Relaxed structures: Sn2CGe

Biaxial strain was applied to Sn2CGe in the (0001) plane. Positive strain is tensile. Indices refer to the conventional cell of the ordered crystal (R3m). The atoms and the rest of the lattice relaxed, so that the only stress is the imposed one.

Sn2CGe (R3m), +0.75% biaxial strain in the (0001) plane, relaxed in LDA (VASP):
{"group": "R3m", "cell": {"a": 3.9, "c": 19.616}, "sites": [["C", "3a", 0, 0, 0], ["Ge", "3a", 0, 0, 0.5027], ["Sn", "3a", 0, 0, 0.1113], ["Sn", "3a", 0, 0, 0.636]]}

Sn2CGe (R3m), +1.5% biaxial strain in the (0001) plane, relaxed in LDA (VASP):
{"group": "R3m", "cell": {"a": 3.929, "c": 19.537}, "sites": [["C", "3a", 0, 0, 0], ["Ge", "3a", 0, 0, 0.4977], ["Sn", "3a", 0, 0, 0.364], ["Sn", "3a", 0, 0, 0.8883]]}

Sn2CGe (R3m), +2.25% biaxial strain in the (0001) plane, relaxed in LDA (VASP):
{"group": "R3m", "cell": {"a": 3.958, "c": 19.464}, "sites": [["C", "3a", 0, 0, 0.9999], ["Ge", "3a", 0, 0, 0.5018], ["Sn", "3a", 0, 0, 0.1121], ["Sn", "3a", 0, 0, 0.6361]]}

Sn2CGe (R3m), +2.25% biaxial strain in the (0001) plane, other dimensions held, relaxed in LDA (VASP):
{"group": "R3m", "cell": {"a": 3.958, "c": 19.7}, "sites": [["C", "3a", 0, 0, 0.0003], ["Ge", "3a", 0, 0, 0.502], ["Sn", "3a", 0, 0, 0.1117], ["Sn", "3a", 0, 0, 0.636]]}
